Relaxed structures: Ge3Si2C

Films of Ge3Si2C with (100) faces were cut to different thicknesses. Hydrogen caps every broken bond. Indices refer to the conventional cell of the ordered crystal (I-4m2). On the cubic axes of the simpler crystal in which C and Si aren't told apart, (100) is of the type {110}. The in-plane lattice was held at the bulk's, and all atoms relaxed.

The (100) surface of Ge3Si2C (I-4m2), 3.7 Å film, hydrogen-capped, relaxed in r2SCAN (our DFT code):
24
Lattice="3.696 0 0 0 15.8164 0 0 0 17.5491" pbc="T T F"
H 1.848 1.985 6.088
H 0 15.307 6.374
H 0 5.122 6.484
H 1.848 12.139 6.747
H 0 9.762 7.021
Si 1.848 2.674 7.41
H 1.848 7.404 7.439
Ge 0 4.083 7.615
Ge 0 14.553 7.71
Si 1.848 13.134 7.855
C 1.848 7.971 8.377
Ge 0 9.002 8.358
C 0 0.063 9.172
Ge 1.848 1.094 9.191
Si 0 5.226 9.694
Ge 1.848 6.644 9.839
Ge 1.848 11.991 9.934
Si 0 10.582 10.139
H 0 15.312 10.11
H 1.848 1.854 10.528
H 0 4.231 10.802
H 1.848 13.03 11.065
H 1.848 7.399 11.175
H 0 9.894 11.461

The (100) surface of Ge3Si2C (I-4m2), 3.7 Å film, hydrogen-capped, relaxed in PBEsol (our DFT code):
24
Lattice="3.6874 0 0 0 15.8057 0 0 0 17.5491" pbc="T T F"
H 1.844 1.98 6.054
H 0 15.296 6.359
H 0 5.133 6.468
H 1.844 12.108 6.748
H 0 9.781 7.036
Si 1.844 2.667 7.392
H 1.844 7.398 7.434
Ge 0 4.081 7.605
Ge 0 14.542 7.71
Si 1.844 13.117 7.862
C 1.844 7.969 8.382
Ge 0 8.995 8.373
C 0 0.066 9.167
Ge 1.844 1.092 9.176
Si 0 5.214 9.687
Ge 1.844 6.639 9.839
Ge 1.844 11.984 9.944
H 0 15.301 10.115
Si 0 10.569 10.157
H 1.844 1.878 10.513
H 0 4.206 10.801
H 1.844 13.036 11.081
H 1.844 7.393 11.19
H 0 9.883 11.495

The (100) surface of Ge3Si2C (I-4m2), 3.7 Å film, hydrogen-capped, relaxed in LDA (CP2K):
24
Lattice="3.6421 0 0 0 15.6325 0 0 0 17.5491" pbc="T T F"
H 1.821 1.78 6.283
H 0 4.905 6.478
H 0 15.31 6.606
H 1.821 12.139 6.737
H 0 9.735 6.874
H 1.821 7.267 7.242
Si 1.821 2.546 7.564
Ge 0 3.958 7.666
Si 1.821 13.052 7.918
Ge 0 14.47 7.872
Ge 0 8.9 8.144
C 1.821 7.876 8.158
C 0 0.06 9.391
Ge 1.821 1.083 9.405
Si 0 5.235 9.631
Ge 1.821 6.653 9.677
Ge 1.821 11.774 9.883
Si 0 10.362 9.985
H 0 15.083 10.307
H 1.821 1.919 10.675
H 0 4.323 10.812
H 1.821 7.494 10.943
H 1.821 12.721 11.071
H 0 9.596 11.266

The (100) surface of Ge3Si2C (I-4m2), 5.5 Å film, hydrogen-capped, relaxed in r2SCAN (our DFT code):
30
Lattice="3.696 0 0 0 15.8164 0 0 0 19.3926" pbc="T T F"
H 1.848 1.731 6.486
H 0 4.838 6.507
H 0 9.554 6.486
H 1.848 12.668 6.545
H 0 15.755 6.852
H 1.848 7.163 7.216
Si 1.848 2.537 7.738
Ge 0 3.96 7.769
Ge 0 8.903 7.879
Si 1.848 13.359 7.866
C 1.848 7.882 8.044
Ge 0 14.78 8.038
C 0 0.055 9.696
Ge 1.848 1.145 9.696
Si 0 5.336 9.696
Ge 1.848 6.782 9.696
Si 0 10.433 9.696
Ge 1.848 11.854 9.696
C 1.848 7.882 11.348
Ge 0 14.78 11.354
Ge 0 8.903 11.513
Si 1.848 13.359 11.527
Ge 0 3.96 11.624
Si 1.848 2.537 11.655
H 1.848 7.163 12.177
H 0 15.755 12.541
H 1.848 12.668 12.848
H 1.848 1.731 12.907
H 0 4.838 12.886
H 0 9.554 12.907

The (100) surface of Ge3Si2C (I-4m2), 5.5 Å film, hydrogen-capped, relaxed in PBEsol (our DFT code):
30
Lattice="3.6874 0 0 0 15.8057 0 0 0 19.3926" pbc="T T F"
H 1.844 1.704 6.474
H 0 4.837 6.496
H 0 9.549 6.478
H 1.844 12.666 6.532
H 0 15.783 6.852
H 1.844 7.144 7.21
Si 1.844 2.522 7.736
Ge 0 3.951 7.768
Ge 0 8.889 7.881
Si 1.844 13.359 7.866
C 1.844 7.873 8.043
Ge 0 14.786 8.038
C 0 0.062 9.696
Ge 1.844 1.139 9.696
Si 0 5.324 9.696
Ge 1.844 6.778 9.696
Si 0 10.422 9.696
Ge 1.844 11.851 9.696
C 1.844 7.873 11.349
Ge 0 14.786 11.354
Ge 0 8.889 11.511
Si 1.844 13.359 11.526
Ge 0 3.951 11.625
Si 1.844 2.522 11.657
H 1.844 7.144 12.183
H 0 15.783 12.541
H 1.844 1.704 12.918
H 0 4.837 12.897
H 0 9.549 12.914
H 1.844 12.666 12.861

The (100) surface of Ge3Si2C (I-4m2), 5.5 Å film, hydrogen-capped, relaxed in LDA (CP2K):
30
Lattice="3.6421 0 0 0 15.6325 0 0 0 19.3926" pbc="T T F"
H 1.821 1.67 6.517
H 0 4.784 6.541
H 0 9.457 6.534
H 1.821 12.526 6.563
H 0 15.619 6.894
H 1.821 7.056 7.235
Si 1.821 2.494 7.76
Ge 0 3.909 7.785
Ge 0 8.794 7.901
Si 1.821 13.216 7.886
C 1.821 7.781 8.065
Ge 0 14.63 8.054
C 0 0.057 9.696
Ge 1.821 1.129 9.696
Si 0 5.263 9.696
Ge 1.821 6.699 9.696
Si 0 10.308 9.696
Ge 1.821 11.721 9.696
C 1.821 7.781 11.327
Ge 0 14.63 11.338
Ge 0 8.794 11.492
Si 1.821 13.216 11.507
Si 1.821 2.494 11.632
Ge 0 3.909 11.608
H 1.821 7.056 12.158
H 0 15.619 12.498
H 1.821 12.526 12.83
H 1.821 1.67 12.875
H 0 4.784 12.852
H 0 9.457 12.858

The (100) surface of Ge3Si2C (I-4m2), 7.4 Å film, hydrogen-capped, relaxed in r2SCAN (our DFT code):
36
Lattice="3.696 0 0 0 15.8164 0 0 0 21.2361" pbc="T T F"
H 0 9.238 6.39
H 1.848 12.898 6.379
H 1.848 1.845 6.507
H 0 4.919 6.626
H 0 0.084 6.927
H 1.848 6.938 7.382
Si 1.848 2.589 7.796
Ge 0 8.732 7.843
Si 1.848 13.459 7.76
Ge 0 4.016 7.872
C 1.848 7.745 8.126
Ge 0 14.861 8.059
Si 0 10.408 9.511
Ge 1.848 11.83 9.475
Ge 1.848 1.166 9.737
C 0 0.071 9.764
Si 0 5.327 9.852
Ge 1.848 6.783 9.87
Si 1.848 13.235 11.385
Ge 0 14.691 11.366
C 1.848 7.979 11.472
Ge 0 9.074 11.499
Si 1.848 2.5 11.725
Ge 0 3.921 11.761
C 0 15.654 13.11
Ge 1.848 6.952 13.177
Ge 1.848 0.823 13.393
Si 0 10.497 13.44
Ge 1.848 11.924 13.364
Si 0 5.551 13.476
H 0 14.847 13.854
H 1.848 7.992 14.309
H 1.848 12.827 14.611
H 0 9.753 14.729
H 1.848 1.329 14.846
H 0 4.99 14.858

The (100) surface of Ge3Si2C (I-4m2), 7.4 Å film, hydrogen-capped, relaxed in PBEsol (our DFT code):
36
Lattice="3.6874 0 0 0 15.8057 0 0 0 21.2361" pbc="T T F"
H 0 9.216 6.363
H 1.844 12.94 6.358
H 1.844 1.807 6.511
H 0 4.901 6.625
H 0 0.156 6.964
H 1.844 6.905 7.361
Si 1.844 2.56 7.812
Ge 0 8.706 7.828
Si 1.844 13.481 7.761
Ge 0 3.993 7.884
C 1.844 7.724 8.108
Ge 0 14.885 8.081
Si 0 10.398 9.485
Ge 1.844 11.828 9.454
C 0 0.079 9.795
Ge 1.844 1.16 9.766
Si 0 5.311 9.858
Ge 1.844 6.774 9.857
C 1.844 7.981 11.441
Si 1.844 13.214 11.378
Ge 0 14.677 11.379
Ge 0 9.063 11.47
Si 1.844 2.496 11.752
Ge 0 3.925 11.783
C 0 15.627 13.128
Ge 1.844 6.982 13.155
Ge 1.844 0.803 13.408
Si 0 10.463 13.425
Ge 1.844 11.896 13.352
Si 0 5.579 13.475
H 0 14.808 13.875
H 1.844 8.059 14.272
H 1.844 12.803 14.611
H 0 9.709 14.725
H 1.844 1.313 14.873
H 0 5.038 14.878

The (100) surface of Ge3Si2C (I-4m2), 7.4 Å film, hydrogen-capped, relaxed in LDA (CP2K):
36
Lattice="3.6421 0 0 0 15.6325 0 0 0 21.2361" pbc="T T F"
H 0 9.097 6.416
H 1.821 12.835 6.387
H 1.821 1.766 6.58
H 0 4.853 6.696
H 0 0.182 7.025
H 1.821 6.802 7.396
Ge 0 8.596 7.849
Si 1.821 13.353 7.786
Si 1.821 2.533 7.859
Ge 0 3.951 7.923
C 1.821 7.619 8.137
Ge 0 14.741 8.111
Ge 1.821 11.698 9.445
Si 0 10.283 9.474
C 0 0.077 9.814
Ge 1.821 1.156 9.794
Si 0 5.246 9.881
Ge 1.821 6.691 9.868
C 1.821 7.894 11.422
Ge 0 8.972 11.442
Si 1.821 13.062 11.356
Ge 0 14.507 11.368
Si 1.821 2.467 11.763
Ge 0 3.882 11.791
Ge 1.821 6.925 13.125
C 0 15.435 13.099
Ge 1.821 11.767 13.313
Ge 1.821 0.78 13.387
Si 0 5.536 13.45
Si 0 10.349 13.377
H 0 14.618 13.841
H 1.821 7.998 14.211
H 1.821 12.669 14.54
H 0 9.582 14.656
H 1.821 1.281 14.82
H 0 5.018 14.849
